Relaxed structures: Ti4S7Te

Biaxial strain was applied to Ti4S7Te in the (001) plane. Positive strain is tensile. Indices refer to the conventional cell of the ordered crystal (Pm). The atoms and the rest of the lattice relaxed, so that the only stress is the imposed one.

Ti4S7Te (Pm), relaxed in PBE+D3(BJ) (VASP):
{"group": "Pm", "cell": {"a": 5.81, "b": 3.293, "c": 12.143, "beta": 90.36}, "sites": [["S", "1a", 0.3269, 0, 0.1204], ["S", "1a", 0.3333, 0, 0.3674], ["S", "1a", 0.6667, 0, 0.8803], ["S", "1b", 0.1693, 0.5, 0.6405], ["S", "1b", 0.1694, 0.5, 0.8896], ["S", "1b", 0.831, 0.5, 0.118], ["S", "1b", 0.831, 0.5, 0.364], ["Te", "1a", 0.666, 0, 0.5999], ["Ti", "1a", 0.3316, 0, 0.7645], ["Ti", "1a", 0.6621, 0, 0.2372], ["Ti", "1b", 0.163, 0.5, 0.2467], ["Ti", "1b", 0.8497, 0.5, 0.7715]]}

Ti4S7Te (Pm), -2% biaxial strain in the (001) plane, relaxed in PBE+D3(BJ) (VASP):
{"group": "Pm", "cell": {"a": 5.694, "b": 3.227, "c": 12.323, "beta": 90.25}, "sites": [["S", "1a", 0.329, 0, 0.119], ["S", "1a", 0.3321, 0, 0.3654], ["S", "1a", 0.6668, 0, 0.8825], ["S", "1b", 0.1682, 0.5, 0.6419], ["S", "1b", 0.1692, 0.5, 0.8897], ["S", "1b", 0.8301, 0.5, 0.1182], ["S", "1b", 0.8325, 0.5, 0.3638], ["Te", "1a", 0.665, 0, 0.5996], ["Ti", "1a", 0.3337, 0, 0.7656], ["Ti", "1a", 0.662, 0, 0.2398], ["Ti", "1b", 0.1628, 0.5, 0.2425], ["Ti", "1b", 0.8488, 0.5, 0.772]]}

Ti4S7Te (Pm), -1% biaxial strain in the (001) plane, relaxed in PBE+D3(BJ) (VASP):
{"group": "Pm", "cell": {"a": 5.752, "b": 3.26, "c": 12.246, "beta": 90.31}, "sites": [["S", "1a", 0.3271, 0, 0.1198], ["S", "1a", 0.3322, 0, 0.3662], ["S", "1a", 0.6675, 0, 0.8813], ["S", "1b", 0.1694, 0.5, 0.6414], ["S", "1b", 0.17, 0.5, 0.8895], ["S", "1b", 0.8298, 0.5, 0.1181], ["S", "1b", 0.831, 0.5, 0.3637], ["Te", "1a", 0.6661, 0, 0.5999], ["Ti", "1a", 0.3334, 0, 0.7651], ["Ti", "1a", 0.6613, 0, 0.2385], ["Ti", "1b", 0.1621, 0.5, 0.2446], ["Ti", "1b", 0.85, 0.5, 0.7718]]}

Ti4S7Te (Pm), +1% biaxial strain in the (001) plane, relaxed in PBE+D3(BJ) (VASP):
{"group": "Pm", "cell": {"a": 5.868, "b": 3.326, "c": 12.033, "beta": 90.53}, "sites": [["S", "1a", 0.3249, 0, 0.1209], ["S", "1a", 0.3331, 0, 0.3685], ["S", "1a", 0.6681, 0, 0.8794], ["S", "1b", 0.1701, 0.5, 0.6395], ["S", "1b", 0.1713, 0.5, 0.8899], ["S", "1b", 0.8296, 0.5, 0.3643], ["S", "1b", 0.8302, 0.5, 0.1177], ["Te", "1a", 0.6669, 0, 0.5998], ["Ti", "1a", 0.3314, 0, 0.7639], ["Ti", "1a", 0.6611, 0, 0.236], ["Ti", "1b", 0.162, 0.5, 0.2487], ["Ti", "1b", 0.8514, 0.5, 0.7714]]}

Ti4S7Te (Pm), +2% biaxial strain in the (001) plane, relaxed in PBE+D3(BJ) (VASP):
{"group": "Pm", "cell": {"a": 5.926, "b": 3.359, "c": 11.922, "beta": 90.66}, "sites": [["S", "1a", 0.3245, 0, 0.1213], ["S", "1a", 0.3339, 0, 0.3696], ["S", "1a", 0.6677, 0, 0.8785], ["S", "1b", 0.1698, 0.5, 0.6386], ["S", "1b", 0.1717, 0.5, 0.8902], ["S", "1b", 0.8296, 0.5, 0.3646], ["S", "1b", 0.8307, 0.5, 0.1175], ["Te", "1a", 0.6671, 0, 0.5996], ["Ti", "1a", 0.3297, 0, 0.7632], ["Ti", "1a", 0.6613, 0, 0.2348], ["Ti", "1b", 0.1623, 0.5, 0.2505], ["Ti", "1b", 0.8517, 0.5, 0.7716]]}

Ti4S7Te (Pm), +2% biaxial strain in the (001) plane, other dimensions held, relaxed in PBE+D3(BJ) (VASP):
{"group": "Pm", "cell": {"a": 5.926, "b": 3.359, "c": 12.143, "beta": 90.36}, "sites": [["S", "1a", 0.3247, 0, 0.1229], ["S", "1a", 0.3331, 0, 0.3674], ["S", "1a", 0.6676, 0, 0.877], ["S", "1b", 0.1703, 0.5, 0.8885], ["S", "1b", 0.1715, 0.5, 0.6412], ["S", "1b", 0.8281, 0.5, 0.3623], ["S", "1b", 0.8311, 0.5, 0.1188], ["Te", "1a", 0.6679, 0, 0.6017], ["Ti", "1a", 0.3308, 0, 0.764], ["Ti", "1a", 0.661, 0, 0.2344], ["Ti", "1b", 0.1619, 0.5, 0.2504], ["Ti", "1b", 0.8521, 0.5, 0.7713]]}
